Relaxed structures: Zn2CdTe3

Films of Zn2CdTe3 with (100) faces were cut to different thicknesses. Each has the bulk's composition, and bare surfaces. Indices refer to the conventional cell of the ordered crystal (Cmc21). The in-plane lattice was held at the bulk's, and all atoms relaxed.

Zn2CdTe3 (Cmc21), relaxed in r2SCAN+rVV10:
{"group": "Cmc2_1", "cell": {"a": 13.17, "b": 7.607, "c": 7.214}, "sites": [["Cd", "4a", 0, 0.3282, 0.997], ["Te", "4a", 0, 0.3157, 0.6064], ["Te", "8b", 0.1756, 0.1583, 0.1309], ["Zn", "8b", 0.1694, 0.1636, 0.497]]}

The (100) surface of Zn2CdTe3 (Cmc21), 6.6 Å film, relaxed in r2SCAN+rVV10:
12
Lattice="7.6071 0 0 0 7.2151 0 0 0 17.6022" pbc="T T F"
Te 5.139 2.614 6.331
Te 2.468 6.222 6.331
Zn 4.609 0.211 7.056
Zn 2.998 3.819 7.056
Te 1.384 2.728 8.801
Cd 6.196 3.462 8.801
Te 6.223 6.335 8.801
Cd 1.411 7.069 8.801
Zn 4.609 0.211 10.546
Zn 2.998 3.819 10.546
Te 5.139 2.614 11.271
Te 2.468 6.222 11.271

The (100) surface of Zn2CdTe3 (Cmc21), 13.1 Å film, relaxed in r2SCAN+rVV10:
24
Lattice="7.6071 0 0 0 7.2151 0 0 0 24.1675" pbc="T T F"
Te 5.105 2.656 6.294
Te 2.502 6.264 6.294
Zn 4.601 0.276 7.101
Zn 3.006 3.883 7.101
Cd 6.251 3.552 8.686
Cd 1.356 7.16 8.686
Te 1.386 2.785 8.813
Te 6.221 6.393 8.813
Te 5.016 2.61 11.065
Zn 2.554 3.567 11.056
Te 2.591 6.217 11.065
Zn 5.053 7.175 11.056
Te 1.212 2.61 13.102
Zn 6.358 3.567 13.112
Te 6.395 6.217 13.102
Zn 1.249 7.175 13.112
Te 5.19 2.785 15.354
Te 2.417 6.393 15.354
Cd 2.447 3.552 15.481
Cd 5.16 7.16 15.481
Zn 0.797 0.276 17.066
Zn 6.81 3.883 17.066
Te 1.302 2.656 17.874
Te 6.305 6.264 17.874

The (100) surface of Zn2CdTe3 (Cmc21), 19.7 Å film, relaxed in r2SCAN+rVV10:
36
Lattice="7.6071 0 0 0 7.2151 0 0 0 30.7328" pbc="T T F"
Te 5.111 2.681 6.29
Te 2.496 6.288 6.29
Zn 4.599 0.298 7.084
Zn 3.008 3.906 7.084
Cd 6.247 3.569 8.692
Cd 1.36 7.177 8.692
Te 1.386 2.804 8.791
Te 6.222 6.411 8.791
Zn 2.555 3.585 11.027
Zn 5.052 7.193 11.027
Te 5.015 2.627 11.073
Te 2.592 6.235 11.073
Te 1.203 2.623 13.063
Zn 6.36 3.589 13.126
Te 6.404 6.23 13.063
Zn 1.247 7.196 13.126
Te 5.209 2.803 15.366
Cd 2.503 3.595 15.366
Te 2.398 6.41 15.366
Cd 5.104 7.202 15.366
Zn 6.36 3.589 17.607
Zn 1.247 7.196 17.607
Te 1.203 2.623 17.67
Te 6.404 6.23 17.67
Te 5.015 2.627 19.66
Zn 2.555 3.585 19.706
Te 2.592 6.235 19.66
Zn 5.052 7.193 19.706
Te 1.386 2.804 21.942
Te 6.222 6.411 21.942
Cd 6.247 3.569 22.041
Cd 1.36 7.177 22.041
Zn 4.599 0.298 23.648
Zn 3.008 3.906 23.648
Te 5.111 2.681 24.443
Te 2.496 6.288 24.443
